Computed properties of NaFeS2 (I-42d)

NaFeS2 was built from AgFeS2 (I-42d) by replacing Ag by Na.

The geometry is from HSE06 (VASP, 520 eV cutoff) under symmetry constraints. Values from r2SCAN (VASP) and PBEsol (GPAW) follow a separate relaxation.

Computing times, on virtual CPUs of a shared Intel Xeon server
Method | k-points | One run
HSE06 (VASP) | 3×3×3 | not given
PBEsol (GPAW) | 9×9×9 | 5.9 min on 8 CPUs
r2SCAN (VASP) | 9×9×9 | not given
One run is the wall time to compute the 8-atom cell from scratch, at fixed geometry with those k-points, plus any analysis of its bands, orbitals and charges, which differs between methods. Semilocal runs correct the energies, forces and stresses of HSE06 (VASP) for a coarse k-mesh, and a single run's time leaves them out.

A machine-learned potential finds that this structure, once disturbed, distorts and gains at least 6 meV per atom. The formation energy's elemental references include the S8 molecule. The HSE06 k-mesh is coarse, which can put its gap about 0.05 eV off. Bulk NaFeS2 was computed with one antiparallel order, which can lower its symmetry. At its relaxed geometry under PBEsol, the parallel order ends about 490 meV per magnetic atom higher, and no other order was tried. That test may not hold for HSE06, which finds much larger moments.

The crystal is tetragonal, I-42d (No. 122), with a = 6.174 Å, c = 9.803 Å. Its sites are S 8d (1/4, 0.179, 0.375); Fe 4b (0, 0, 1/2); Na 4a (0, 0, 0).

Band gap (eV): HSE06 gives 2.47, r2SCAN gives 1.17, PBEsol gives 0.22
Formation energy (eV/atom): HSE06 gives −0.900, r2SCAN gives −0.913, PBEsol gives −0.681
Volume per atom (Å³): HSE06 gives 23.36, r2SCAN gives 22.74, PBEsol gives 21.97

In HSE06 the gap is indirect. The machine-learned potential PET-OMat-S has no result, as it relaxes the crystal to another structure. PBEsol+DMFT in the program w2dynamics has no result, as it moved more charge than its fixed density allows.